Relaxed structures: SiS2

In SiS2, a fraction x of the Si atoms was replaced by Ge. Every composition used one cell of 12 atoms with 4 of these sites, and the atoms and the lattice relaxed.

Si3GeS8 (P1), relaxed in HSE06+D3(BJ) (our DFT code):
12
Lattice="6.1163 0.0206 -0.0389 0.0257 7.6919 0.011 -1.392 0.0033 5.6684" pbc="T T T"
S 4.546 4.905 -0.008
S 1.404 6.79 0.037
Ge 0.61 1.065 0.713
Si 4.838 4.905 2.1
S 4.062 3.03 2.747
S 3.858 6.639 2.826
S 0.901 1.073 2.902
S 0.714 4.697 2.863
Si -0.072 2.838 3.537
Si 4.135 6.648 4.94
S 3.28 0.819 5.551
S 0.222 2.887 5.636

SiGeS4 (P21), relaxed in SCAN+rVV10 (VASP):
{"group": "P2_1", "cell": {"a": 5.892, "b": 8.015, "c": 6.101, "beta": 101.37}, "sites": [["Ge", "2a", 0.1309, 0.3625, 0.8788], ["S", "2a", 0.2484, 0.857, 0.2552], ["S", "2a", 0.2487, 0.6097, 0.7742], ["S", "2a", 0.2602, 0.4022, 0.2442], ["S", "2a", 0.2687, 0.1339, 0.7469], ["Si", "2a", 0.368, 0.6348, 0.1264]]}

SiGeS4 (P21), relaxed in HSE06+D3(BJ) (our DFT code):
{"group": "P2_1", "cell": {"a": 5.877, "b": 7.755, "c": 6.113, "beta": 103.93}, "sites": [["Ge", "2a", 0.1209, 0.3622, 0.8718], ["S", "2a", 0.2424, 0.6161, 0.7755], ["S", "2a", 0.2545, 0.1282, 0.7391], ["S", "2a", 0.2609, 0.3964, 0.2403], ["S", "2a", 0.2634, 0.8625, 0.2643], ["Si", "2a", 0.376, 0.6347, 0.1308]]}

SiGe3S8 (P1), relaxed in HSE06+D3(BJ) (our DFT code):
12
Lattice="6.1116 -0.0192 -0.031 -0.0238 7.8097 -0.0123 -1.3819 -0.0046 5.7565" pbc="T T T"
S 1.35 6.901 -0.001
S 1.598 2.888 0.055
Ge 0.615 1.043 0.751
Ge 4.793 4.982 2.086
S 3.988 3.025 2.771
S 0.922 0.986 2.934
S 0.746 4.772 2.907
S 3.796 6.796 2.87
Ge -0.07 2.832 3.622
Si 4.088 6.737 4.976
S 3.12 4.975 5.644
S 3.291 0.778 5.663

GeS2 (P21/c), relaxed in SCAN+rVV10 (VASP):
{"group": "P2_1/c", "cell": {"a": 6.108, "b": 8.068, "c": 5.962, "beta": 102.65}, "sites": [["Ge", "4e", 0.1281, 0.1355, 0.1338], ["S", "4e", 0.2392, 0.6063, 0.5126], ["S", "4e", 0.26, 0.1328, 0.5112]]}
